Relaxed structures: GeSc2Se2Te2

Films of GeSc2Se2Te2 were cut with (010) or (100) faces. Each has the bulk's composition, and bare surfaces. Indices refer to the conventional cell of the ordered crystal (Imm2). The in-plane lattice was held at the bulk's, and all atoms relaxed.

The (010) surface of GeSc2Se2Te2 (Imm2), 8.6 Å film, relaxed in PBEsol (GPAW):
21
Lattice="11.1251 0 0 0 5.5947 0 0 0 18.7004" pbc="T T F"
Se 2.738 2.797 6.224
Te 11.116 0 6.306
Te 8.491 2.797 6.488
Sc 2.839 0 6.635
Ge 5.804 2.797 6.599
Se 5.419 0 6.659
Sc 0.203 2.797 6.759
Te 2.635 0 9.35
Sc 5.599 0 9.35
Se 8.192 0 9.35
Ge 10.844 0 9.35
Te 5.354 2.797 9.35
Sc 8.289 2.797 9.35
Se 11.024 2.797 9.35
Sc 0.203 2.797 11.941
Se 5.419 0 12.041
Sc 2.839 0 12.065
Ge 5.804 2.797 12.101
Te 8.491 2.797 12.212
Te 11.116 0 12.394
Se 2.738 2.797 12.476

The (100) surface of GeSc2Se2Te2 (Imm2), 8.4 Å film, relaxed in PBEsol (GPAW):
21
Lattice="11.1251 0 0 0 5.6899 0 0 0 18.6051" pbc="T T F"
Te 8.471 2.845 5.926
Te 5.683 0 6.378
Se 11.106 0 6.517
Sc 0.095 2.845 6.544
Se 2.646 2.845 6.639
Sc 8.499 0 6.729
Ge 5.177 2.845 6.703
Ge 0.102 0 9.303
Te 2.881 0 9.303
Sc 5.677 0 9.303
Se 8.333 0 9.303
Sc 2.797 2.845 9.303
Se 5.516 2.845 9.303
Te 10.937 2.845 9.303
Sc 8.499 0 11.876
Ge 5.177 2.845 11.902
Se 2.646 2.845 11.966
Se 11.106 0 12.088
Sc 0.095 2.845 12.061
Te 5.683 0 12.227
Te 8.471 2.845 12.679
